Relaxed structures: CoCuAl2

Films of CoCuAl2 with (110) faces were cut to different thicknesses. Each has the bulk's composition, and bare surfaces. The in-plane lattice was held at the bulk's, and all atoms relaxed.

The (110) surface of CoCuAl2 (P4/mmm), 4.0 Å film, spin-polarized, relaxed in PBEsol (Quantum ESPRESSO):
8
Lattice="5.9736 0 0 0 4.0075 0 0 0 15.0088" pbc="T T F"
Cu 0 0 6.486
Co 2.987 0 6.533
Al 1.58 2.004 6.475
Al 4.393 2.004 6.475
Al 1.58 0 8.533
Al 4.393 0 8.533
Cu 0 2.004 8.523
Co 2.987 2.004 8.475

The (110) surface of CoCuAl2 (P4/mmm), 6.0 Å film, spin-polarized, relaxed in PBEsol (Quantum ESPRESSO):
12
Lattice="5.9736 0 0 0 4.0075 0 0 0 17.0176" pbc="T T F"
Al 1.595 2.004 6.416
Al 4.378 2.004 6.416
Cu 0 0 6.524
Co 2.987 0 6.59
Al 1.592 0 8.509
Al 4.382 0 8.509
Cu 0 2.004 8.509
Co 2.987 2.004 8.509
Co 2.987 0 10.427
Cu 0 0 10.494
Al 1.595 2.004 10.602
Al 4.378 2.004 10.602

The (110) surface of CoCuAl2 (P4/mmm), 8.0 Å film, spin-polarized, relaxed in PBEsol (Quantum ESPRESSO):
16
Lattice="5.9736 0 0 0 4.0075 0 0 0 19.0264" pbc="T T F"
Al 1.612 2.004 6.399
Al 4.361 2.004 6.399
Cu 0 0 6.518
Co 2.987 0 6.606
Al 1.59 0 8.493
Al 4.383 0 8.493
Cu 0 2.004 8.502
Co 2.987 2.004 8.545
Cu 0 0 10.524
Co 2.987 0 10.481
Al 1.59 2.004 10.534
Al 4.383 2.004 10.534
Co 2.987 2.004 12.42
Cu 0 2.004 12.508
Al 1.612 0 12.627
Al 4.361 0 12.627
